Relaxed structures: Pb7S4Se3

A uniaxial stress strained Pb7S4Se3 along [11-20]. Positive strain is tensile. Indices refer to the conventional cell of the ordered crystal (R-3m). On the cubic axes of the simpler crystal in which S and Se aren't told apart, [11-20] is of the type <110>. The atoms and the rest of the lattice relaxed, so that the only stress is the imposed one.

Pb7S4Se3 (R-3m), relaxed in PBEsol (Quantum ESPRESSO):
{"group": "R-3m", "cell": {"a": 4.23, "c": 72.517}, "sites": [["Pb", "3a", 0, 0, 0], ["Pb", "6c", 0, 0, 0.1418], ["Pb", "6c", 0, 0, 0.2836], ["Pb", "6c", 0, 0, 0.4291], ["S", "6c", 0, 0, 0.0727], ["S", "6c", 0, 0, 0.2146], ["Se", "3b", 0, 0, 0.5], ["Se", "6c", 0, 0, 0.3582]]}

Pb7S4Se3 (R-3m), -1% uniaxial strain along [11-20], relaxed in PBEsol (Quantum ESPRESSO):
{"group": "C2/m", "cell": {"a": 7.343, "b": 4.187, "c": 24.409, "beta": 96.07}, "sites": [["Pb", "2a", 0, 0, 0], ["Pb", "4i", 0.071, 0.5, 0.7128], ["Pb", "4i", 0.1421, 0, 0.4254], ["Pb", "4i", 0.2158, 0.5, 0.1491], ["S", "4i", 0.0725, 0, 0.218], ["S", "4i", 0.2145, 0, 0.6437], ["Se", "2d", 0, 0.5, 0.5], ["Se", "4i", 0.142, 0.5, 0.9256]]}

Pb7S4Se3 (R-3m), -2% uniaxial strain along [11-20], relaxed in PBEsol (Quantum ESPRESSO):
{"group": "C2/m", "cell": {"a": 7.36, "b": 4.145, "c": 24.526, "beta": 96.37}, "sites": [["Pb", "2a", 0, 0, 0], ["Pb", "4i", 0.0711, 0.5, 0.7128], ["Pb", "4i", 0.1424, 0, 0.4254], ["Pb", "4i", 0.2153, 0.5, 0.149], ["S", "4i", 0.0724, 0, 0.218], ["S", "4i", 0.2145, 0, 0.6437], ["Se", "2d", 0, 0.5, 0.5], ["Se", "4i", 0.1421, 0.5, 0.9256]]}

Pb7S4Se3 (R-3m), -2% uniaxial strain along [11-20], relaxed in PBE (CP2K):
{"group": "C2/m", "cell": {"a": 7.497, "b": 4.223, "c": 24.964, "beta": 96.29}, "sites": [["Pb", "2a", 0, 0, 0], ["Pb", "4i", 0.0713, 0.5, 0.7129], ["Pb", "4i", 0.1426, 0, 0.4257], ["Pb", "4i", 0.2148, 0.5, 0.1485], ["S", "4i", 0.0722, 0, 0.2177], ["S", "4i", 0.2145, 0, 0.6436], ["Se", "2d", 0, 0.5, 0.5], ["Se", "4i", 0.1422, 0.5, 0.9258]]}

Pb7S4Se3 (R-3m), -3% uniaxial strain along [11-20], relaxed in PBEsol (Quantum ESPRESSO):
{"group": "C2/m", "cell": {"a": 7.377, "b": 4.103, "c": 24.643, "beta": 96.69}, "sites": [["Pb", "2a", 0, 0, 0], ["Pb", "4i", 0.0712, 0.5, 0.7128], ["Pb", "4i", 0.1427, 0, 0.4254], ["Pb", "4i", 0.2148, 0.5, 0.149], ["S", "4i", 0.0723, 0, 0.218], ["S", "4i", 0.2145, 0, 0.6437], ["Se", "2d", 0, 0.5, 0.5], ["Se", "4i", 0.1422, 0.5, 0.9256]]}

Pb7S4Se3 (R-3m), -3% uniaxial strain along [11-20], relaxed in PBE (CP2K):
{"group": "C2/m", "cell": {"a": 7.513, "b": 4.18, "c": 25.074, "beta": 96.56}, "sites": [["Pb", "2a", 0, 0, 0], ["Pb", "4i", 0.0715, 0.5, 0.7129], ["Pb", "4i", 0.1429, 0, 0.4257], ["Pb", "4i", 0.2142, 0.5, 0.1485], ["S", "4i", 0.0721, 0, 0.2177], ["S", "4i", 0.2145, 0, 0.6436], ["Se", "2d", 0, 0.5, 0.5], ["Se", "4i", 0.1424, 0.5, 0.9258]]}

Pb7S4Se3 (R-3m), -3% uniaxial strain along [11-20], other dimensions held, relaxed in PBEsol (Quantum ESPRESSO):
{"group": "C2/m", "cell": {"a": 7.326, "b": 4.103, "c": 24.294, "beta": 95.77}, "sites": [["Pb", "2a", 0, 0, 0], ["Pb", "4i", 0.0712, 0.5, 0.7128], ["Pb", "4i", 0.1426, 0, 0.4254], ["Pb", "4i", 0.2149, 0.5, 0.1491], ["S", "4i", 0.0722, 0, 0.218], ["S", "4i", 0.2145, 0, 0.6437], ["Se", "2d", 0, 0.5, 0.5], ["Se", "4i", 0.1422, 0.5, 0.9255]]}

Pb7S4Se3 (R-3m), -3% uniaxial strain along [11-20], other dimensions held, relaxed in PBE (CP2K):
{"group": "C2/m", "cell": {"a": 7.464, "b": 4.18, "c": 24.752, "beta": 95.77}, "sites": [["Pb", "2a", 0, 0, 0], ["Pb", "4i", 0.0714, 0.5, 0.7129], ["Pb", "4i", 0.1429, 0, 0.4256], ["Pb", "4i", 0.2144, 0.5, 0.1486], ["S", "4i", 0.072, 0, 0.2178], ["S", "4i", 0.2145, 0, 0.6436], ["Se", "2d", 0, 0.5, 0.5], ["Se", "4i", 0.1424, 0.5, 0.9258]]}
